Relaxed structures: Ti6MoFe

In Ti6MoFe, one Mo atom in 4 was replaced by Nb, Ta or W. All runs used one cell of 32 atoms, in which the atoms and the lattice relaxed.

Nb substituting for Mo in Ti6MoFe (I4/mmm), 1 in 4, relaxed in r2SCAN:
{"group": "I4/mmm", "cell": {"a": 6.192, "c": 26.482}, "sites": [["Fe", "4c", 0, 0.5, 0], ["Fe", "4e", 0, 0, 0.2499], ["Mo", "2b", 0, 0, 0.5], ["Mo", "4d", 0, 0.5, 0.25], ["Nb", "2a", 0, 0, 0], ["Ti", "4e", 0, 0, 0.1239], ["Ti", "4e", 0, 0, 0.3747], ["Ti", "8g", 0, 0.5, 0.1253], ["Ti", "16m", 0.2457, 0.2457, 0.4448], ["Ti", "16m", 0.2492, 0.2492, 0.1953]]}

Nb substituting for Mo in Ti6MoFe (I4/mmm), 1 in 4, relaxed in PBEsol:
{"group": "I4/mmm", "cell": {"a": 6.13, "c": 26.157}, "sites": [["Fe", "4c", 0, 0.5, 0], ["Fe", "4e", 0, 0, 0.25], ["Mo", "2b", 0, 0, 0.5], ["Mo", "4d", 0, 0.5, 0.25], ["Nb", "2a", 0, 0, 0], ["Ti", "4e", 0, 0, 0.1239], ["Ti", "4e", 0, 0, 0.3748], ["Ti", "8g", 0, 0.5, 0.1256], ["Ti", "16m", 0.2461, 0.2461, 0.4443], ["Ti", "16m", 0.2492, 0.2492, 0.1948]]}

Ta substituting for Mo in Ti6MoFe (I4/mmm), 1 in 4, relaxed in r2SCAN:
{"group": "I4/mmm", "cell": {"a": 6.196, "c": 26.472}, "sites": [["Fe", "4c", 0, 0.5, 0], ["Fe", "4e", 0, 0, 0.2499], ["Mo", "2b", 0, 0, 0.5], ["Mo", "4d", 0, 0.5, 0.25], ["Ta", "2a", 0, 0, 0], ["Ti", "4e", 0, 0, 0.1229], ["Ti", "4e", 0, 0, 0.3743], ["Ti", "8g", 0, 0.5, 0.1255], ["Ti", "16m", 0.2444, 0.2444, 0.4445], ["Ti", "16m", 0.2486, 0.2486, 0.1953]]}

Ta substituting for Mo in Ti6MoFe (I4/mmm), 1 in 4, relaxed in PBEsol:
{"group": "I4/mmm", "cell": {"a": 6.134, "c": 26.154}, "sites": [["Fe", "4c", 0, 0.5, 0], ["Fe", "4e", 0, 0, 0.2501], ["Mo", "2b", 0, 0, 0.5], ["Mo", "4d", 0, 0.5, 0.25], ["Ta", "2a", 0, 0, 0], ["Ti", "4e", 0, 0, 0.123], ["Ti", "4e", 0, 0, 0.3743], ["Ti", "8g", 0, 0.5, 0.1258], ["Ti", "16m", 0.2449, 0.2449, 0.444], ["Ti", "16m", 0.2487, 0.2487, 0.1948]]}

W substituting for Mo in Ti6MoFe (I4/mmm), 1 in 4, relaxed in r2SCAN:
{"group": "I4/mmm", "cell": {"a": 6.17, "c": 26.568}, "sites": [["Fe", "4c", 0, 0.5, 0], ["Fe", "4e", 0, 0, 0.2501], ["Mo", "2b", 0, 0, 0.5], ["Mo", "4d", 0, 0.5, 0.25], ["Ti", "4e", 0, 0, 0.1238], ["Ti", "4e", 0, 0, 0.3748], ["Ti", "8g", 0, 0.5, 0.1256], ["Ti", "16m", 0.2489, 0.2489, 0.4451], ["Ti", "16m", 0.2497, 0.2497, 0.1953], ["W", "2a", 0, 0, 0]]}

W substituting for Mo in Ti6MoFe (I4/mmm), 1 in 4, relaxed in PBEsol:
{"group": "I4/mmm", "cell": {"a": 6.111, "c": 26.232}, "sites": [["Fe", "4c", 0, 0.5, 0], ["Fe", "4e", 0, 0, 0.2502], ["Mo", "2b", 0, 0, 0.5], ["Mo", "4d", 0, 0.5, 0.25], ["Ti", "4e", 0, 0, 0.1237], ["Ti", "4e", 0, 0, 0.3749], ["Ti", "8g", 0, 0.5, 0.1258], ["Ti", "16m", 0.2489, 0.2489, 0.4445], ["Ti", "16m", 0.2496, 0.2496, 0.1948], ["W", "2a", 0, 0, 0]]}
